Crystal record: Zr2VCoH6 (Amm2)

The starting structure is that of ZrCoH3 (Cmcm), with half of the Co replaced by V in one ordered arrangement.

Structure relaxed by PBE in a DFT program. Also run on that structure: r2SCAN. Relaxed separately: the machine-learned potential MACE-MPA-0.

Computing times, on virtual CPUs of a shared Intel Xeon (Granite Rapids) server
Method | k-points | One run
PBE | 8×10×10 | 56 s on 8 CPUs
r2SCAN | 8×10×10 | 3.7 min on 2 CPUs
MACE-MPA-0 | n/a | under 1 s on 1 CPU
One run is the wall time to compute the 10-atom cell from scratch, at fixed geometry with those k-points, plus any analysis of its bands, orbitals and charges, which differs between methods.

The density of states is a broadened average over interpolated bands, and can be 20% or more from the value at the Fermi level itself. Bulk Zr2VCoH6 was computed with parallel spins. At its relaxed geometry under PBE, the lower of two antiparallel starts ends within 15 meV per magnetic atom, so the true order is left open.

data_Zr2VCoH6
_symmetry_space_group_name_H-M 'Amm2'
_symmetry_Int_Tables_number 38
_cell_length_a 4.43
_cell_length_b 3.578
_cell_length_c 10.582
_cell_angle_alpha 90
_cell_angle_beta 90
_cell_angle_gamma 90
loop_
_atom_site_label
_atom_site_fract_x
_atom_site_fract_y
_atom_site_fract_z
H1 0.5 0 0.5605
H2 0.2293 0 0.1951
H3 0.2472 0 0.8173
H4 0 0 0.4238
V1 0.5 0 0.0739
Co1 0 0 0.926
Zr1 0 0 0.6327
Zr2 0.5 0 0.3583

Property | Method and value
Formation energy (eV/atom) | PBE gives −0.328, MACE-MPA-0 gives −0.404
Spin moment per atom (μB) | PBE gives 0.13, r2SCAN gives 0.22
Volume per atom (Å³) | PBE gives 8.39, MACE-MPA-0 gives 8.34
Density of states at E_F (states/eV per atom) | PBE gives 0.44, r2SCAN gives 0.30

It has no band gap in PBE, and the states at the Fermi level are mainly V d, Zr d and Co d.

At 0 K, MACE-MPA-0 finds it unstable, with imaginary vibration at the zone centre (down to 44i cm⁻¹).